Relaxed structures: SrTiO3

The amount of La in SrTiO3 was varied, by putting it in place of one Sr atom in cells of 35 and 20 atoms. In each cell the atoms and the lattice relaxed.

La substituting for Sr in SrTiO3 (Pm-3m), 14.3% La, spin-polarized, relaxed in PBEsol (VASP):
{"group": "R-3", "cell": {"a": 14.585, "c": 6.752}, "sites": [["La", "3a", 0, 0, 0], ["O", "9e", 0, 0.5, 0], ["O", "18f", 0.0222, 0.9053, 0.3293], ["O", "18f", 0.023, 0.4056, 0.3373], ["O", "18f", 0.069, 0.2094, 0.0026], ["Sr", "18f", 0.0475, 0.8094, 0.6667], ["Ti", "3b", 0, 0, 0.5], ["Ti", "18f", 0.0478, 0.809, 0.1662]]}

La substituting for Sr in SrTiO3 (Pm-3m), 25% La, spin-polarized, relaxed in PBEsol (VASP):
{"group": "R3m", "cell": {"a": 11.03, "c": 6.755}, "sites": [["La", "3a", 0, 0, 0.9996], ["O", "9b", 0.0823, 0.1645, 0.6711], ["O", "9b", 0.1646, 0.0823, 0.3292], ["O", "18c", 0.0865, 0.4199, 0.6667], ["Sr", "9b", 0, 0.5, 0.9999], ["Ti", "3a", 0, 0, 0.4998], ["Ti", "9b", 0.1667, 0.3334, 0.8333]]}
